Relaxed structures: In3Ga2As3Sb2

A uniaxial stress strained In3Ga2As3Sb2 along [010]. Positive strain is tensile. Indices refer to the conventional cell of the ordered crystal (Imm2). On the tetragonal axes of the simpler crystal in which Ga and In aren't told apart, [010] is of the type <100>. The atoms and the rest of the lattice relaxed, so that the only stress is the imposed one.

In3Ga2As3Sb2 (Imm2), relaxed in r2SCAN (VASP):
{"group": "Imm2", "cell": {"a": 4.322, "b": 4.339, "c": 30.555}, "sites": [["As", "2a", 0, 0, 0.003], ["As", "2a", 0, 0, 0.1885], ["As", "2a", 0, 0, 0.6031], ["Ga", "2b", 0, 0.5, 0.4597], ["Ga", "2b", 0, 0.5, 0.6456], ["In", "2b", 0, 0.5, 0.053], ["In", "2b", 0, 0.5, 0.2385], ["In", "2b", 0, 0.5, 0.8526], ["Sb", "2a", 0, 0, 0.4101], ["Sb", "2a", 0, 0, 0.7959]]}

In3Ga2As3Sb2 (Imm2), relaxed in PBEsol (VASP):
{"group": "Imm2", "cell": {"a": 4.313, "b": 4.331, "c": 30.357}, "sites": [["As", "2a", 0, 0, 0.0029], ["As", "2a", 0, 0, 0.1886], ["As", "2a", 0, 0, 0.6032], ["Ga", "2b", 0, 0.5, 0.4597], ["Ga", "2b", 0, 0.5, 0.6457], ["In", "2b", 0, 0.5, 0.053], ["In", "2b", 0, 0.5, 0.2385], ["In", "2b", 0, 0.5, 0.8526], ["Sb", "2a", 0, 0, 0.41], ["Sb", "2a", 0, 0, 0.7959]]}

In3Ga2As3Sb2 (Imm2), -1.5% uniaxial strain along [010], relaxed in r2SCAN (VASP):
{"group": "Imm2", "cell": {"a": 4.274, "b": 4.325, "c": 30.778}, "sites": [["As", "2b", 0, 0.5, 0.3971], ["As", "2b", 0, 0.5, 0.8116], ["As", "2b", 0, 0.5, 0.9973], ["Ga", "2a", 0, 0, 0.0402], ["Ga", "2a", 0, 0, 0.8541], ["In", "2a", 0, 0, 0.2611], ["In", "2a", 0, 0, 0.4468], ["In", "2a", 0, 0, 0.6471], ["Sb", "2b", 0, 0.5, 0.2044], ["Sb", "2b", 0, 0.5, 0.5902]]}

In3Ga2As3Sb2 (Imm2), -1.5% uniaxial strain along [010], relaxed in PBEsol (VASP):
{"group": "Imm2", "cell": {"a": 4.266, "b": 4.317, "c": 30.585}, "sites": [["As", "2b", 0, 0.5, 0.3971], ["As", "2b", 0, 0.5, 0.8116], ["As", "2b", 0, 0.5, 0.9974], ["Ga", "2a", 0, 0, 0.0402], ["Ga", "2a", 0, 0, 0.8541], ["In", "2a", 0, 0, 0.261], ["In", "2a", 0, 0, 0.4468], ["In", "2a", 0, 0, 0.6471], ["Sb", "2b", 0, 0.5, 0.2043], ["Sb", "2b", 0, 0.5, 0.5903]]}

In3Ga2As3Sb2 (Imm2), -1.5% uniaxial strain along [010], relaxed in TM (VASP):
{"group": "Imm2", "cell": {"a": 4.25, "b": 4.305, "c": 30.564}, "sites": [["As", "2a", 0, 0, 0.3969], ["As", "2a", 0, 0, 0.812], ["As", "2a", 0, 0, 0.9974], ["Ga", "2b", 0, 0.5, 0.04], ["Ga", "2b", 0, 0.5, 0.8542], ["In", "2b", 0, 0.5, 0.2614], ["In", "2b", 0, 0.5, 0.4466], ["In", "2b", 0, 0.5, 0.6469], ["Sb", "2a", 0, 0, 0.2045], ["Sb", "2a", 0, 0, 0.59]]}

In3Ga2As3Sb2 (Imm2), +1.5% uniaxial strain along [010], relaxed in r2SCAN (VASP):
{"group": "Imm2", "cell": {"a": 4.321, "b": 4.404, "c": 30.324}, "sites": [["As", "2a", 0, 0, 0.0033], ["As", "2a", 0, 0, 0.1887], ["As", "2a", 0, 0, 0.6034], ["Ga", "2b", 0, 0.5, 0.4596], ["Ga", "2b", 0, 0.5, 0.6454], ["In", "2b", 0, 0.5, 0.0528], ["In", "2b", 0, 0.5, 0.2381], ["In", "2b", 0, 0.5, 0.8523], ["Sb", "2a", 0, 0, 0.4104], ["Sb", "2a", 0, 0, 0.796]]}

In3Ga2As3Sb2 (Imm2), +1.5% uniaxial strain along [010], relaxed in PBEsol (VASP):
{"group": "Imm2", "cell": {"a": 4.313, "b": 4.396, "c": 30.111}, "sites": [["As", "2a", 0, 0, 0.0033], ["As", "2a", 0, 0, 0.1887], ["As", "2a", 0, 0, 0.6035], ["Ga", "2b", 0, 0.5, 0.4595], ["Ga", "2b", 0, 0.5, 0.6455], ["In", "2b", 0, 0.5, 0.0528], ["In", "2b", 0, 0.5, 0.2381], ["In", "2b", 0, 0.5, 0.8523], ["Sb", "2a", 0, 0, 0.4103], ["Sb", "2a", 0, 0, 0.7961]]}

In3Ga2As3Sb2 (Imm2), +3% uniaxial strain along [010], relaxed in r2SCAN (VASP):
{"group": "Imm2", "cell": {"a": 4.321, "b": 4.469, "c": 30.089}, "sites": [["As", "2a", 0, 0, 0.0036], ["As", "2a", 0, 0, 0.1888], ["As", "2a", 0, 0, 0.6036], ["Ga", "2b", 0, 0.5, 0.4595], ["Ga", "2b", 0, 0.5, 0.6453], ["In", "2b", 0, 0.5, 0.0526], ["In", "2b", 0, 0.5, 0.2377], ["In", "2b", 0, 0.5, 0.852], ["Sb", "2a", 0, 0, 0.4106], ["Sb", "2a", 0, 0, 0.7962]]}

In3Ga2As3Sb2 (Imm2), +3% uniaxial strain along [010], relaxed in PBEsol (VASP):
{"group": "Imm2", "cell": {"a": 4.312, "b": 4.46, "c": 29.856}, "sites": [["As", "2b", 0, 0.5, 0.0036], ["As", "2b", 0, 0.5, 0.1888], ["As", "2b", 0, 0.5, 0.6037], ["Ga", "2a", 0, 0, 0.4594], ["Ga", "2a", 0, 0, 0.6452], ["In", "2a", 0, 0, 0.0526], ["In", "2a", 0, 0, 0.2377], ["In", "2a", 0, 0, 0.852], ["Sb", "2b", 0, 0.5, 0.4106], ["Sb", "2b", 0, 0.5, 0.7962]]}

In3Ga2As3Sb2 (Imm2), +3% uniaxial strain along [010], relaxed in TM (VASP):
{"group": "Imm2", "cell": {"a": 4.296, "b": 4.444, "c": 29.789}, "sites": [["As", "2a", 0, 0, 0.0036], ["As", "2a", 0, 0, 0.1885], ["As", "2a", 0, 0, 0.6041], ["Ga", "2b", 0, 0.5, 0.4595], ["Ga", "2b", 0, 0.5, 0.6452], ["In", "2b", 0, 0.5, 0.0527], ["In", "2b", 0, 0.5, 0.2373], ["In", "2b", 0, 0.5, 0.8521], ["Sb", "2a", 0, 0, 0.411], ["Sb", "2a", 0, 0, 0.7961]]}

In3Ga2As3Sb2 (Imm2), +3% uniaxial strain along [010], other dimensions held, relaxed in r2SCAN (VASP):
{"group": "Imm2", "cell": {"a": 4.321, "b": 4.469, "c": 30.56}, "sites": [["As", "2b", 0, 0.5, 0.0035], ["As", "2b", 0, 0.5, 0.189], ["As", "2b", 0, 0.5, 0.6035], ["Ga", "2a", 0, 0, 0.4594], ["Ga", "2a", 0, 0, 0.6453], ["In", "2a", 0, 0, 0.0526], ["In", "2a", 0, 0, 0.238], ["In", "2a", 0, 0, 0.852], ["Sb", "2b", 0, 0.5, 0.4105], ["Sb", "2b", 0, 0.5, 0.7963]]}

In3Ga2As3Sb2 (Imm2), +3% uniaxial strain along [010], other dimensions held, relaxed in PBEsol (VASP):
{"group": "Imm2", "cell": {"a": 4.313, "b": 4.46, "c": 30.357}, "sites": [["As", "2b", 0, 0.5, 0.0034], ["As", "2b", 0, 0.5, 0.1891], ["As", "2b", 0, 0.5, 0.6036], ["Ga", "2a", 0, 0, 0.4593], ["Ga", "2a", 0, 0, 0.6454], ["In", "2a", 0, 0, 0.0525], ["In", "2a", 0, 0, 0.238], ["In", "2a", 0, 0, 0.852], ["Sb", "2b", 0, 0.5, 0.4104], ["Sb", "2b", 0, 0.5, 0.7963]]}
